Orthorhombic TiV2WO10 from first principles

TiV2WO10 was derived from RuV2WO10 (Pmn21; itself made from TaNbO5 by substitution) by replacing Ru by Ti.

We optimised the atoms and lattice with plane-wave r2SCAN in our DFT code, keeping the symmetry. We then ran the hybrid HSE06 (our DFT code) on the result. For comparison we relaxed it with PBE (our DFT code) and the machine-learned potential PET-OMat-S.

Computing times, on virtual CPUs of a shared Intel Xeon (Granite Rapids) server
Method | k-points | One run
r2SCAN (our DFT code) | 6×3×5 | 2 min on 8 CPUs
r2SCAN (VASP) | 6×3×5 | not given
PBE (our DFT code) | 6×3×5 | 87 s on 8 CPUs
r2SCAN+rVV10 (our DFT code) | 6×3×5 | 1.8 min on 4 CPUs
HSE06 (our DFT code) | 3×2×3 | 10 min on 2 CPUs
PET-OMat-S | n/a | under 1 s on 1 CPU
One run is the wall time to compute the 28-atom cell from scratch, at fixed geometry with those k-points, plus any analysis of its bands, orbitals and charges, which differs between methods.

Spin-orbit coupling is left out of the properties listed below, though the crystal holds W.

Orthorhombic, Pmn21 (No. 31), with a = 5.457 Å, b = 11.732 Å, c = 6.792 Å
O 4b (0.257, 0.2511, 0.499), 2a (0, 0.6677, 0.302), 4b (0.232, 0.3670, 0.170), 2a (0, 0.4398, 0.487), 2a (0, 0.1692, 0.207), 4b (0.260, 0.1331, 0.841), 2a (0, 0.9437, 0.022)
V 2a (0, 0.3223, 0.330), 2a (0, 0.7911, 0.128)
Ti 2a (0, 0.5955, 0.525)
W 2a (0, 0.0942, 0.977)

Ti has 4 O at 1.74 to 1.84 Å; V has 6 O at 1.66 to 2.15 Å; W has 4 O at 1.75 to 1.79 Å.

Band gap (eV): r2SCAN gives 1.58, HSE06 gives 2.59, PBE gives 1.31
Formation energy (eV/atom): r2SCAN gives −2.494, PBE gives −2.344
Volume per atom (Å³): r2SCAN gives 15.53, PBE gives 16.06, PET-OMat-S gives 16.21

In r2SCAN the gap is nearly direct; the valence edge is mainly O p; the conduction edge is mainly V d.

At 0 K, PET-OMat-S finds it unstable, with imaginary vibration at the zone centre (down to 93i cm⁻¹).